Relaxed structures: Ge3Si3N8

Biaxial strain was applied to Ge3Si3N8 in the (0001) plane. Positive strain is tensile. The atoms and the rest of the lattice relaxed, so that the only stress is the imposed one.

Ge3Si3N8 (P-6), -1.6% biaxial strain in the (0001) plane, relaxed in PBEsol (VASP):
{"group": "P-6", "cell": {"a": 7.708, "c": 3.016}, "sites": [["Ge", "3k", 0.1654, 0.3981, 0.5], ["N", "1d", "1/3", "2/3", 0.5], ["N", "1e", "2/3", "1/3", 0], ["N", "3j", 0.0151, 0.3097, 0], ["N", "3k", 0.3473, 0.31, 0.5], ["Si", "3j", 0.4128, 0.2425, 0]]}

Ge3Si3N8 (P-6), -0.8% biaxial strain in the (0001) plane, relaxed in PBEsol (VASP):
{"group": "P-6", "cell": {"a": 7.771, "c": 3.005}, "sites": [["Ge", "3k", 0.1672, 0.3988, 0.5], ["N", "1d", "1/3", "2/3", 0.5], ["N", "1e", "2/3", "1/3", 0], ["N", "3j", 0.0156, 0.3122, 0], ["N", "3k", 0.3462, 0.3082, 0.5], ["Si", "3j", 0.4131, 0.2409, 0]]}

Ge3Si3N8 (P-6), +0.8% biaxial strain in the (0001) plane, relaxed in PBEsol (VASP):
{"group": "P-6", "cell": {"a": 7.896, "c": 2.984}, "sites": [["Ge", "3k", 0.2667, 0.1037, 0.5], ["N", "1b", 0, 0, 0.5], ["N", "1c", "1/3", "2/3", 0], ["N", "3j", 0.3509, 0.0341, 0], ["N", "3k", 0.0113, 0.6389, 0.5], ["Si", "3j", 0.0803, 0.5715, 0]]}

Ge3Si3N8 (P-6), +1.6% biaxial strain in the (0001) plane, relaxed in PBEsol (VASP):
{"group": "P-6", "cell": {"a": 7.959, "c": 2.975}, "sites": [["Ge", "3k", 0.1716, 0.4005, 0.5], ["N", "1d", "1/3", "2/3", 0.5], ["N", "1e", "2/3", "1/3", 0], ["N", "3j", 0.017, 0.3171, 0], ["N", "3k", 0.3441, 0.3045, 0.5], ["Si", "3j", 0.4138, 0.237, 0]]}

Ge3Si3N8 (P-6), +1.6% biaxial strain in the (0001) plane, other dimensions held, relaxed in PBEsol (VASP):
{"group": "P-6", "cell": {"a": 7.959, "c": 2.994}, "sites": [["Ge", "3k", 0.1717, 0.4002, 0.5], ["N", "1d", "1/3", "2/3", 0.5], ["N", "1e", "2/3", "1/3", 0], ["N", "3j", 0.0177, 0.3173, 0], ["N", "3k", 0.344, 0.3036, 0.5], ["Si", "3j", 0.4136, 0.2366, 0]]}
